Relaxed structures: SiO2

Films of SiO2 with (100) faces were cut to different thicknesses. Each has the bulk's composition, and bare surfaces. The in-plane lattice was held at the bulk's, and all atoms relaxed.

The (100) surface of SiO2 (I41/amd), 3.5 Å film, relaxed in PBE (VASP):
12
Lattice="8.534 0 0 0 3.5251 0 0 0 14.7626" pbc="T T F"
O 7.906 0 6.251
O 2.761 1.763 6.251
O 4.672 0 6.73
O 5.996 1.763 6.73
Si 6.387 0 6.957
Si 4.28 1.763 6.957
Si 0.013 0 7.806
Si 2.12 1.763 7.806
O 1.729 0 8.032
O 0.405 1.763 8.032
O 7.028 0 8.511
O 3.639 1.763 8.511

The (100) surface of SiO2 (I41/amd), 5.3 Å film, relaxed in PBE (VASP):
18
Lattice="8.534 0 0 0 3.5251 0 0 0 16.5251" pbc="T T F"
O 4.63 0 6.201
O 6.037 1.763 6.201
Si 6.383 0 6.634
O 8.02 0 6.627
O 2.648 1.763 6.627
Si 4.285 1.763 6.634
Si 0.044 0 8.263
O 1.775 0 8.263
O 6.249 0 8.263
O 0.359 1.763 8.263
Si 2.089 1.763 8.263
O 4.419 1.763 8.263
Si 6.383 0 9.892
O 8.02 0 9.898
O 2.648 1.763 9.898
Si 4.285 1.763 9.892
O 4.63 0 10.324
O 6.037 1.763 10.324

The (100) surface of SiO2 (I41/amd), 7.1 Å film, relaxed in PBE (VASP):
24
Lattice="8.534 0 0 0 3.5251 0 0 0 18.2877" pbc="T T F"
O 4.66 0 6.391
O 8.01 0 6.426
O 2.658 1.763 6.426
O 6.007 1.763 6.391
Si 6.399 0 6.702
Si 4.268 1.763 6.702
O 1.776 0 8.131
Si 8.528 0 8.093
O 0.357 1.763 8.131
Si 2.14 1.763 8.093
O 6.67 0 8.364
O 3.998 1.763 8.364
O 8.265 0 9.924
O 2.402 1.763 9.924
O 4.624 0 10.157
Si 6.407 0 10.195
Si 4.261 1.763 10.195
O 6.043 1.763 10.157
Si 0.001 0 11.586
Si 2.132 1.763 11.586
O 1.74 0 11.897
O 6.925 0 11.862
O 0.393 1.763 11.897
O 3.743 1.763 11.862
